Magnetic moments of W7Co6B8 (P6/m)

The starting structure is that of Nb7Ru6B8 (P6/m), with Ru replaced by Co, and Nb replaced by W.

Method
VASP relaxed the atoms and the lattice in PBE, with PBE PAW potentials (B, Co, W_sv), a 520 eV cutoff, Gaussian smearing of 0.1 eV and 4×4×8 k-points along the computed cell's own vectors. The spins are collinear and spin–orbit coupling is left out, so no moment has an orbital part. An atom's moment is the part within a sphere round it, so the atoms' moments needn't add up to the cell's.

Computing times, on virtual CPUs of a shared server
Method | k-points | Work | Runs | Total CPU time
PBE (VASP) | 4×4×8 | 1 cell of 21 atoms, relaxed | 5 | 2.5 h
A total includes any relaxation, mostly from another method's geometry, and further runs for band edges, spin states, other properties or references, whose cells and meshes can differ.

The PBE formation energy is against the pure elements, each relaxed by the same method, and has no fitted corrections. In a test on known compounds, such values lay typically 0.05 eV per atom from measured enthalpies, and over 0.18 in one case of ten. It doesn't show whether the crystal is stable against other compounds.

Structure
The crystal is hexagonal (P6/m). Its 21-atom cell in POSCAR format:
W7Co6B8
1.0
8.7366 0 0
-4.3683 7.5661 0
0 0 3.229
B Co W
8 6 7
Direct
0.6667 0.3333 0
0.3333 0.6667 0
0.7609 0.9249 0.5
0.164 0.2391 0.5
0.0751 0.836 0.5
0.2391 0.0751 0.5
0.836 0.7609 0.5
0.9249 0.164 0.5
0.4793 0.845 0.5
0.3657 0.5207 0.5
0.155 0.6343 0.5
0.5207 0.155 0.5
0.6343 0.4793 0.5
0.845 0.3657 0.5
0 0 0
0.9179 0.6277 0
0.7098 0.0821 0
0.3723 0.2902 0
0.0821 0.3723 0
0.2902 0.9179 0
0.6277 0.7098 0

Spin moments in μB, in the same order of atoms:
PBE: 0.00 0.00 0.00 0.00 0.00 0.00 0.00 0.00 0.00 0.00 0.00 0.00 0.00 0.00 0.00 0.00 0.00 0.00 0.00 0.00 0.00

Results
Property | Method and value
Net spin moment of the 21-atom cell | PBE gives 0.00 μB
Formation energy | PBE gives −0.308 eV/atom
Volume | PBE gives 10.16 Å³ per atom

In PBE the state given has no atom with a moment of 0.1 μB or more, and no gap or one of under 0.1 eV. Its spins started with sizes of 2.5 μB on Co. The crystal was first relaxed from a start with parallel spins, and two other patterns of signs were then tried at that geometry. Both ended with much the same moments as the first. An order that wasn't tried may lie lower. The relaxation kept the symmetry of the atoms and their starting spins. Any distortions of under 0.02 Å were then averaged out.